Monoclinic Ga3Ge from first principles

Ga3Ge was derived from Sn3Ge (C2/m; itself made from Sn by substitution) by replacing Sn by Ga.

Method
PBEsol: plane-wave DFT (GPAW), gave the structure
PBE: plane-wave DFT (VASP), relaxed for itself

Computing times, on virtual CPUs of a shared server
Method | k-points | One run
PBEsol (GPAW) | 5×5×13 | 2.4 min on 2 CPUs
PBE (VASP) | 5×5×13 | not given
r2SCAN (VASP) | 5×5×13 | not given
One run is the wall time to compute the 8-atom cell from scratch, at fixed geometry with those k-points, plus any analysis of its bands, orbitals and charges, which differs between methods.

The density of states is a broadened average over interpolated bands, and can be 20% or more from the value at the Fermi level itself.

Properties
Property | Method and value
Formation energy (eV/atom) | PBEsol gives 0.048, PBE gives 0.078
Volume per atom (Å³) | PBEsol gives 18.22, PBE gives 19.32
Density of states at E_F (states/eV per atom) | PBEsol gives 0.41, PBE gives 0.41

It has no band gap in PBEsol, and the states at the Fermi level are mainly Ga p and Ga s. The machine-learned potential SevenNet-0 has no result, as it relaxes the crystal to another structure.

Stability
At 0 K, local-orbital LDA in the program CP2K finds no imaginary vibration at the zone centre. In PBEsol it is unstable against its elements.

Structure
Monoclinic, C2/m (No. 12), with a = 10.563 Å, b = 10.157 Å, c = 2.749 Å, β = 98.7°
Ge 4i (0.3741, 0, 0.411)
Ga 8j (0.3787, 0.2532, 0.114), 4i (0.1227, 0, 0.389)